Mo2ZrSi2 (I4/mmm)

This crystal was built from Co2ZrSi2 (I4/mmm) by replacing Co by Mo.

The geometry is from PBEsol (VASP, 450 eV cutoff) under symmetry constraints. Values from the machine-learned potential SevenNet-l3i5 follow a separate relaxation.

Computing times, on virtual CPUs of a shared server
Method | k-points | One run
PBEsol (VASP) | 11×11×11 | 2.8 min on 1 CPU
SevenNet-l3i5 | n/a | under 1 s on 1 CPU
One run is the wall time to compute the 5-atom cell from scratch, at fixed geometry with those k-points, plus any analysis of its bands, orbitals and charges, which differs between methods.

A machine-learned potential finds that this structure, once disturbed, distorts and gains at least 44 meV per atom. The density of states is a broadened average over interpolated bands, and can be 20% or more from the value at the Fermi level itself.

Property | Method and value
Formation energy (eV/atom) | PBEsol gives −0.418, SevenNet-l3i5 gives −0.563
Volume per atom (Å³) | PBEsol gives 16.15, SevenNet-l3i5 gives 16.69
Bulk modulus (GPa) | SevenNet-l3i5 gives 178
Density of states at E_F (states/eV per atom) | PBEsol gives 0.90

It has no band gap in PBEsol, and the states at the Fermi level are mainly Mo d.

At 0 K, SevenNet-l3i5 finds no imaginary vibration in a supercell of 40 atoms.

data_Mo2ZrSi2
_symmetry_space_group_name_H-M 'I4/mmm'
_symmetry_Int_Tables_number 139
_cell_length_a 3.815
_cell_length_b 3.815
_cell_length_c 11.096
_cell_angle_alpha 90
_cell_angle_beta 90
_cell_angle_gamma 90
loop_
_atom_site_label
_atom_site_fract_x
_atom_site_fract_y
_atom_site_fract_z
Si1 0 0 0.3976
Mo1 0 0.5 0.25
Zr1 0 0 0